Relaxed structures: CdBiS2Br

Films of CdBiS2Br with (010) faces were cut to different thicknesses. Each has the bulk's composition, and bare surfaces. The in-plane lattice was held at the bulk's, and all atoms relaxed.

The (010) surface of CdBiS2Br (C2/m), 4.0 Å film, relaxed in r2SCAN (VASP):
20
Lattice="9.6539 0.0001 0 -0.3522 13.0696 0 0 0 15.0005" pbc="T T F"
Br 8.972 2.239 5.947
Br 0.329 10.83 5.947
S 5.102 2.357 6.017
S 4.2 10.713 6.017
Cd 4.827 0 7.003
S 7.029 5.805 6.952
S 2.273 7.265 6.952
Cd 0 0 7.173
Bi 2.768 3.111 7.219
Bi 6.533 9.959 7.219
Bi 6.709 3.424 7.781
Cd -0.176 6.535 7.827
Bi 2.592 9.646 7.781
S 2.449 0.73 8.049
Cd 4.651 6.535 7.998
S 6.852 12.339 8.049
S 4.376 4.178 8.984
S 4.926 8.892 8.984
Br 0.506 4.296 9.053
Br 8.796 8.774 9.053

The (010) surface of CdBiS2Br (C2/m), 4.0 Å film, relaxed in PBEsol (VASP):
20
Lattice="9.4234 -0.001 0 -0.3454 12.9004 0 0 0 15.0005" pbc="T T F"
Br 8.809 2.229 5.943
Br 0.269 10.67 5.943
S 4.972 2.315 6.012
S 4.106 10.585 6.012
S 6.878 5.751 6.877
S 2.2 7.149 6.877
Cd 4.712 -0.001 7.025
Cd 0 0 7.231
Bi 2.651 3.075 7.249
Bi 6.427 9.825 7.249
Bi 6.599 3.375 7.752
Cd -0.173 6.45 7.77
Bi 2.479 9.525 7.752
Cd 4.539 6.45 7.975
S 2.373 0.699 8.124
S 6.705 12.201 8.124
S 4.279 4.135 8.989
S 4.799 8.765 8.989
Br 0.442 4.22 9.058
Br 8.636 8.679 9.058

The (010) surface of CdBiS2Br (C2/m), 6.0 Å film, relaxed in r2SCAN (VASP):
30
Lattice="9.6539 0.0001 0 -0.3522 13.0696 0 0 0 17.001" pbc="T T F"
S 6.985 5.585 6.422
S 2.317 7.484 6.422
S 5.441 1.843 6.549
S 3.86 11.226 6.549
Br 8.781 1.779 6.6
Bi 3.212 2.824 6.637
Bi 6.09 10.245 6.637
Br 0.521 11.29 6.6
Cd 4.651 6.535 6.715
Cd -0.176 6.535 6.771
Cd 0 0 8.5
Cd 4.827 0 8.5
S 2.432 1.205 8.5
Bi 6.941 3.556 8.5
Br 0.427 4.536 8.5
S 4.171 4.506 8.5
Br 8.875 8.534 8.5
S 5.13 8.563 8.5
Bi 2.36 9.514 8.5
S 6.869 11.865 8.5
Cd -0.176 6.535 10.23
Cd 4.651 6.535 10.285
Br 8.781 1.779 10.401
Bi 3.212 2.824 10.364
Bi 6.09 10.245 10.364
Br 0.521 11.29 10.401
S 5.441 1.843 10.452
S 3.86 11.226 10.452
S 6.985 5.585 10.579
S 2.317 7.484 10.579

The (010) surface of CdBiS2Br (C2/m), 6.0 Å film, relaxed in PBEsol (VASP):
30
Lattice="9.4234 -0.001 0 -0.3454 12.9004 0 0 0 17.001" pbc="T T F"
S 6.834 5.484 6.389
S 2.244 7.415 6.389
S 5.324 1.833 6.558
Br 8.576 1.764 6.599
Bi 3.084 2.821 6.65
Bi 5.994 10.078 6.65
Br 0.502 11.135 6.599
S 3.753 11.067 6.558
Cd 4.539 6.45 6.708
Cd -0.173 6.45 6.783
Cd 0 0 8.5
Cd 4.712 -0.001 8.5
S 2.359 1.171 8.5
Bi 6.786 3.47 8.5
Br 0.444 4.446 8.5
S 4.073 4.474 8.5
S 5.005 8.425 8.5
Br 8.634 8.453 8.5
Bi 2.292 9.429 8.5
S 6.719 11.728 8.5
Cd -0.173 6.45 10.218
Cd 4.539 6.45 10.293
S 5.324 1.833 10.442
Br 8.576 1.764 10.402
Bi 3.084 2.821 10.351
Bi 5.994 10.078 10.351
Br 0.502 11.135 10.402
S 3.753 11.067 10.442
S 6.834 5.484 10.612
S 2.244 7.415 10.612

The (010) surface of CdBiS2Br (C2/m), 8.0 Å film, relaxed in r2SCAN (VASP):
40
Lattice="9.6539 0.0001 0 -0.3522 13.0696 0 0 0 19.0015" pbc="T T F"
S 5.245 2.045 6.246
S 7.061 5.627 6.187
S 2.241 7.442 6.187
S 4.056 11.025 6.246
Br 8.909 1.935 6.386
Br 0.393 11.134 6.386
Bi 2.905 2.949 6.943
Cd -0.176 6.535 6.868
Cd 4.651 6.535 6.946
Bi 6.396 10.121 6.943
Cd 4.827 0 7.843
Bi 6.762 3.626 7.812
Bi 2.54 9.443 7.812
Cd 0 0 8.136
S 4.234 4.546 8.486
S 5.068 8.523 8.486
S 2.53 1.039 8.59
S 6.772 12.03 8.59
Br 0.562 4.705 8.657
Br 8.739 8.364 8.657
Br 8.916 1.83 10.344
Br 0.386 11.24 10.344
S 6.948 5.496 10.411
S 2.354 7.574 10.411
S 5.244 1.988 10.515
S 4.058 11.081 10.515
Cd -0.176 6.535 10.866
Bi 2.716 2.909 11.189
Cd 4.651 6.535 11.158
Bi 6.586 10.161 11.189
Cd 0 0 12.133
Cd 4.827 0 12.055
Bi 6.572 3.586 12.058
Bi 2.729 9.484 12.058
Br 0.569 4.599 12.616
Br 8.732 8.47 12.616
S 2.417 0.908 12.815
S 4.232 4.49 12.755
S 5.069 8.58 12.755
S 6.885 12.162 12.815

The (010) surface of CdBiS2Br (C2/m), 8.0 Å film, relaxed in PBEsol (VASP):
40
Lattice="9.4234 -0.001 0 -0.3454 12.9004 0 0 0 19.0015" pbc="T T F"
S 6.892 5.551 6.21
S 2.186 7.348 6.21
S 5.11 2.041 6.27
S 3.968 10.859 6.27
Br 8.73 1.94 6.379
Br 0.348 10.959 6.379
Cd -0.173 6.45 6.887
Bi 2.768 2.94 7.01
Cd 4.539 6.45 7.025
Bi 6.31 9.96 7.01
Cd 4.712 -0.001 7.801
Bi 6.626 3.565 7.88
Bi 2.452 9.335 7.88
Cd 0 0 8.113
S 2.442 1.001 8.645
S 4.121 4.489 8.577
S 4.957 8.41 8.577
S 6.636 11.898 8.645
Br 0.542 4.608 8.671
Br 8.536 8.292 8.671
Br 8.708 1.841 10.33
Br 0.37 11.058 10.33
S 5.13 1.96 10.424
S 6.809 5.448 10.357
S 2.269 7.452 10.357
S 3.948 10.939 10.424
Cd -0.173 6.45 10.888
Bi 2.624 2.885 11.122
Bi 6.454 10.015 11.122
Cd 4.539 6.45 11.201
Cd 4.712 -0.001 11.977
Bi 6.482 3.509 11.991
Bi 2.596 9.39 11.991
Cd 0 0 12.114
Br 0.52 4.509 12.622
Br 8.558 8.39 12.622
S 4.141 4.409 12.731
S 4.937 8.491 12.731
S 2.359 0.898 12.791
S 6.719 12.002 12.791
